Relaxed structures: WReS4

In WReS4, every S atom was replaced by Se or Te. Each began in the structure of WReS4, and the atoms and the lattice relaxed within its symmetry.

WReS4 (P21/m), unstable to distortion according to a learned potential, relaxed in rev-vdW-DF2 (VASP):
{"group": "P2_1/m", "cell": {"a": 5.695, "b": 3.174, "c": 12.245, "beta": 96.84}, "sites": [["Re", "2e", 0.2009, 0.25, 0.5033], ["S", "2e", 0.0513, 0.25, 0.8901], ["S", "2e", 0.1108, 0.75, 0.6402], ["S", "2e", 0.3959, 0.75, 0.3936], ["S", "2e", 0.4514, 0.25, 0.1436], ["W", "2e", 0.3026, 0.75, 0.0055]]}

WReSe4 (P21/m), unstable to distortion according to a learned potential, relaxed in rev-vdW-DF2 (VASP):
{"group": "P2_1/m", "cell": {"a": 5.912, "b": 3.29, "c": 13.051, "beta": 94.81}, "sites": [["Re", "2e", 0.1938, 0.25, 0.5039], ["Se", "2e", 0.0568, 0.25, 0.8918], ["Se", "2e", 0.0999, 0.75, 0.642], ["Se", "2e", 0.4053, 0.75, 0.3943], ["Se", "2e", 0.4424, 0.25, 0.1459], ["W", "2e", 0.3114, 0.75, 0.0062]]}

WReSe4 (P21/m), held on the lattice of WReS4, relaxed in rev-vdW-DF2 (VASP):
{"group": "P2_1/m", "cell": {"a": 5.695, "b": 3.174, "c": 12.245, "beta": 96.84}, "sites": [["Re", "2e", 0.1967, 0.25, 0.5057], ["Se", "2e", 0.0444, 0.25, 0.88], ["Se", "2e", 0.1065, 0.75, 0.6546], ["Se", "2e", 0.3961, 0.75, 0.3835], ["Se", "2e", 0.4565, 0.25, 0.1567], ["W", "2e", 0.3074, 0.75, 0.0059]]}
